Relaxed structures: TiAlO3

Biaxial strain was applied to TiAlO3 in the (0001) plane. Positive strain is tensile. The atoms and the rest of the lattice relaxed, so that the only stress is the imposed one.

TiAlO3 (R-3), spin-polarized, relaxed in r2SCAN (VASP):
{"group": "R-3", "cell": {"a": 4.897, "c": 13.777}, "sites": [["Al", "6c", 0, 0, 0.1519], ["O", "18f", 0.0171, 0.3688, 0.4219], ["Ti", "6c", 0, 0, 0.3517]]}

TiAlO3 (R-3), +0.5% biaxial strain in the (0001) plane, spin-polarized, relaxed in r2SCAN (VASP):
{"group": "R-3", "cell": {"a": 4.922, "c": 13.725}, "sites": [["Al", "6c", 0, 0, 0.1516], ["O", "18f", 0.0174, 0.6481, 0.4218], ["Ti", "6c", 0, 0, 0.3521]]}

TiAlO3 (R-3), +0.5% biaxial strain in the (0001) plane, spin-polarized, relaxed in PBEsol (VASP):
{"group": "R-3", "cell": {"a": 4.914, "c": 13.698}, "sites": [["Al", "6c", 0, 0, 0.1514], ["O", "18f", 0.0164, 0.7014, 0.7547], ["Ti", "6c", 0, 0, 0.3514]]}

TiAlO3 (R-3), +1% biaxial strain in the (0001) plane, spin-polarized, relaxed in r2SCAN (VASP):
{"group": "R-3", "cell": {"a": 4.946, "c": 13.674}, "sites": [["Al", "6c", 0, 0, 0.1512], ["O", "18f", 0.0177, 0.3698, 0.4217], ["Ti", "6c", 0, 0, 0.3524]]}

TiAlO3 (R-3), +1% biaxial strain in the (0001) plane, spin-polarized, relaxed in PBEsol (VASP):
{"group": "R-3", "cell": {"a": 4.939, "c": 13.643}, "sites": [["Al", "6c", 0, 0, 0.1511], ["O", "18f", 0.0166, 0.702, 0.7546], ["Ti", "6c", 0, 0, 0.3518]]}

TiAlO3 (R-3), +1.5% biaxial strain in the (0001) plane, spin-polarized, relaxed in r2SCAN (VASP):
{"group": "R-3", "cell": {"a": 4.971, "c": 13.624}, "sites": [["Al", "6c", 0, 0, 0.1508], ["O", "18f", 0.018, 0.3703, 0.4216], ["Ti", "6c", 0, 0, 0.3527]]}

TiAlO3 (R-3), +1.5% biaxial strain in the (0001) plane, spin-polarized, relaxed in PBEsol (VASP):
{"group": "R-3", "cell": {"a": 4.963, "c": 13.589}, "sites": [["Al", "6c", 0, 0, 0.1507], ["O", "18f", 0.0169, 0.7025, 0.7545], ["Ti", "6c", 0, 0, 0.3522]]}

TiAlO3 (R-3), +1.5% biaxial strain in the (0001) plane, other dimensions held, spin-polarized, relaxed in r2SCAN (VASP):
{"group": "R-3", "cell": {"a": 4.971, "c": 13.777}, "sites": [["Al", "6c", 0, 0, 0.1511], ["O", "18f", 0.0179, 0.3698, 0.4217], ["Ti", "6c", 0, 0, 0.3521]]}

TiAlO3 (R-3), +1.5% biaxial strain in the (0001) plane, other dimensions held, spin-polarized, relaxed in PBEsol (VASP):
{"group": "R-3", "cell": {"a": 4.963, "c": 13.752}, "sites": [["Al", "6c", 0, 0, 0.151], ["O", "18f", 0.0164, 0.702, 0.7546], ["Ti", "6c", 0, 0, 0.3515]]}
